Relaxed structures: InAlO3

The amount of Sn in InAlO3 was varied, by putting it in place of one In atom (4-fold site) in cells of 30 and 20 atoms. In each cell the atoms and the lattice relaxed.

Sn substituting for In (4-fold site) in InAlO3 (Cm), 16.7% Sn, relaxed in PBEsol (GPAW):
30
Lattice="-1.0467 3.1378 5.8565 -6.0274 4.711 -0.3861 -6.0277 -4.711 -0.3815" pbc="T T T"
O -10.523 -0.007 0.099
In -7.018 -1.565 0.396
Sn -7.062 1.566 0.434
O -4.499 -1.56 0.484
O -4.463 1.565 0.478
In -1.004 -0.007 0.781
Al -10.594 1.567 1.34
O -6.44 -3.143 1.593
O -6.434 0.03 1.61
O -6.431 3.106 1.592
O -8.724 -1.558 1.681
Al -4.532 0.004 1.728
O -8.724 1.571 1.66
Al -4.53 3.138 1.722
O -2.696 -0.016 2.081
O -10.671 3.133 2.634
O -4.632 1.568 3.016
O -4.643 4.714 3.016
In -8.428 -0.01 3.161
In -8.436 3.147 3.168
In -2.373 1.573 3.511
Al -11.637 3.14 4.146
O -6.563 0 4.386
O -6.563 3.135 4.364
O -6.562 6.28 4.371
O -9.035 1.567 4.469
Al -5.594 1.566 4.527
O -9.092 4.73 4.502
Al -5.613 4.708 4.526
O -3.01 3.126 4.856

Sn substituting for In (4-fold site) in InAlO3 (Cm), 25% Sn, spin-polarized, relaxed in PBEsol (GPAW):
20
Lattice="-6.0263 -1.567 -0.3819 -0.0005 6.2713 -0.0056 1.0479 3.1407 -5.873" pbc="T T T"
O -3.454 4.715 -5.393
O -3.397 7.838 -5.394
Sn 0.004 3.129 -5.067
In 0.057 6.282 -5.09
Al -3.498 3.134 -4.146
Al -3.481 6.28 -4.148
O 0.639 4.678 -3.904
O 0.643 7.869 -3.873
O -1.638 3.146 -3.814
O -1.642 6.268 -3.786
O -3.58 1.587 -2.855
O -3.596 4.688 -2.856
In -1.342 1.564 -2.319
In -1.361 4.717 -2.309
O -5.505 0.001 -1.492
O -5.51 3.133 -1.501
Al -4.54 1.566 -1.338
Al -4.553 4.704 -1.331
O -2.077 0.018 -0.983
O -1.956 3.133 -1.006
